Relaxed structures: CuGaO2

In CuGaO2, every Cu atom was replaced by In or Au. Each began in the structure of CuGaO2, and the atoms and the lattice relaxed within its symmetry.

CuGaO2 (P3m1), spin-polarized, unstable to distortion according to a learned potential, relaxed in PBE (VASP):
{"group": "P3m1", "cell": {"a": 3.245, "c": 5.507}, "sites": [["Cu", "1a", 0, 0, 0.9911], ["Ga", "1b", "1/3", "2/3", 0.5173], ["O", "1a", 0, 0, 0.3994], ["O", "1b", "1/3", "2/3", 0.8527]]}

InGaO2 (P3m1), relaxed in PBE (VASP):
{"group": "P3m1", "cell": {"a": 3.225, "c": 7.849}, "sites": [["Ga", "1b", "1/3", "2/3", 0.5462], ["In", "1a", 0, 0, 0.962], ["O", "1a", 0, 0, 0.4726], ["O", "1b", "1/3", "2/3", 0.7798]]}

AuGaO2 (P3m1), unstable to distortion according to a learned potential, relaxed in PBE (VASP):
{"group": "P3m1", "cell": {"a": 3.147, "c": 6.492}, "sites": [["Au", "1a", 0, 0, 0.0357], ["Ga", "1b", "1/3", "2/3", 0.5217], ["O", "1a", 0, 0, 0.4074], ["O", "1b", "1/3", "2/3", 0.7958]]}
